Ti4AlSn (P-6m2)

This crystal was derived from Ti4GaSn (P-6m2) by replacing Ga by Al.

Method
We optimised the atoms and lattice with plane-wave r2SCAN in our DFT code, keeping the symmetry. For comparison we relaxed it with the hybrid HSE06 (our DFT code), PBEsol (our DFT code) and the machine-learned potential MACE-MPA-0.

Computing times, on virtual CPUs of a shared Intel Xeon server
Method | k-points | One run
r2SCAN (our DFT code) | 9×9×6 | 79 s on 1 CPU
r2SCAN (VASP) | 9×9×6 | not given
PBEsol (our DFT code) | 9×9×6 | 54 s on 1 CPU
v2-sregTM (VASP) | 9×9×6 | not given
r2SCAN (our DFT code, second run) | 9×9×6 | 52 s on 1 CPU
HSE06 (our DFT code) | 9×9×6 | 2 min on 6 CPUs
MACE-MPA-0 | n/a | under 1 s on 1 CPU
One run is the wall time to compute the 6-atom cell from scratch, at fixed geometry with those k-points, plus any analysis of its bands, orbitals and charges, which differs between methods.

HSE06 tends to make a metal's bands too wide and its moments too large, so a GGA is often nearer to measurement. The density of states is a broadened average over interpolated bands, and can be 20% or more from the value at the Fermi level itself.

Properties
Formation energy (eV/atom): r2SCAN gives −0.360, HSE06 gives −0.362, PBEsol gives −0.354, MACE-MPA-0 gives −0.313
Volume per atom (Å³): r2SCAN gives 17.34, HSE06 gives 17.17, PBEsol gives 16.94, MACE-MPA-0 gives 17.42
Bulk modulus (GPa): MACE-MPA-0 gives 134
Density of states at E_F (states/eV per atom): r2SCAN gives 0.93, HSE06 gives 0.53, PBEsol gives 1.06

It has no band gap in r2SCAN, and the states at the Fermi level are mainly Ti d. It has none in HSE06 either.

Stability
At 0 K, MACE-MPA-0 finds no imaginary vibration in a supercell of 48 atoms.

Structure
The crystal is hexagonal (P-6m2). Its primitive cell in POSCAR format:
Ti4AlSn
1.0
4.6397 0 0
-2.3199 4.0181 0
0 0 5.5817
Ti Al Sn
4 1 1
Direct
0 0 0
0.3333 0.6667 0.5
0.6667 0.3333 0.2558
0.6667 0.3333 0.7442
0 0 0.5
0.3333 0.6667 0